Cd5Se4Te (R3m)

The starting structure is that of CdSe (F-43m), with 1/5 of the Se replaced by Te in one ordered arrangement.

Method
Structure relaxed by r2SCAN in our DFT code. Also run on that structure: the hybrid HSE06 (VASP).

Computing times, on virtual CPUs of a shared AMD EPYC server
Method | k-points | One run
r2SCAN (our DFT code) | 6×6×6 | 2.1 min on 1 CPU
r2SCAN-L (VASP) | 6×6×6 | not given
r2SCAN+D3(BJ) (VASP) | 6×6×6 | not given
HSE06 (VASP) | 4×4×4 | not given
HISS (our DFT code) | 4×4×4 | 77 s on 4 CPUs
One run is the wall time to compute the 10-atom cell from scratch, at fixed geometry with those k-points, plus any analysis of its bands, orbitals and charges, which differs between methods.

Spin-orbit coupling is left out of the properties listed below, though the crystal holds Te. For the thermal conductivity, force constants were fitted to randomly displaced supercells, with k-meshes of their own, for the phonons' Boltzmann equation with three-phonon, four-phonon and isotope scattering. The crystal is perfect, ordered and at its 0 K volume, and conduction and scattering by electrons are left out. With r2SCAN or PBEsol, half of about 90 measured crystals came within a fifth and nine in ten within a factor of 2, not counting the softest and most anharmonic, for which no value is given. Where a gap was too narrow for Born charges, long-range dipole forces are left out, which in tests changed a value by up to about 10%. A random alloy can conduct several times less than an ordered one, and tens of times less if its masses differ widely. A learned potential lacks long-range dipole forces, and is typically 10 to 25% from DFT.

Structure
{"space_group": "R3m (No. 160, hexagonal axes)", "abc_angstrom": [4.398, 4.398, 53.839], "angles": [90, 90, 120], "sites": [["Se", "3a", 0, 0, 0.349], ["Se", "3a", 0, 0, 0.7473], ["Se", "3a", 0, 0, 0.5524], ["Se", "3a", 0, 0, 0.9507], ["Cd", "3a", 0, 0, 0.0001], ["Cd", "3a", 0, 0, 0.3984], ["Cd", "3a", 0, 0, 0.7964], ["Cd", "3a", 0, 0, 0.2033], ["Cd", "3a", 0, 0, 0.6018], ["Te", "3a", 0, 0, 0.1507]]}

Stability
At 0 K, r2SCAN finds no imaginary vibration at the zone centre.

Properties
Property | r2SCAN | HSE06
Band gap (eV) | 0.47 | 0.87
Formation energy (eV/atom) | −0.711 | n/a
Volume per atom (Å³) | 30.06 | n/a
Mean lattice thermal conductivity at 300 K (W/(m K)) | 4.83 | n/a

In r2SCAN the valence edge is mainly Te p; the conduction edge is mainly Cd s and Se s. Local-orbital LDA in the program CP2K disagrees on the band gap, giving 0.00 eV. PBEsol in our DFT code disagrees on the band gap, giving 0.00 eV.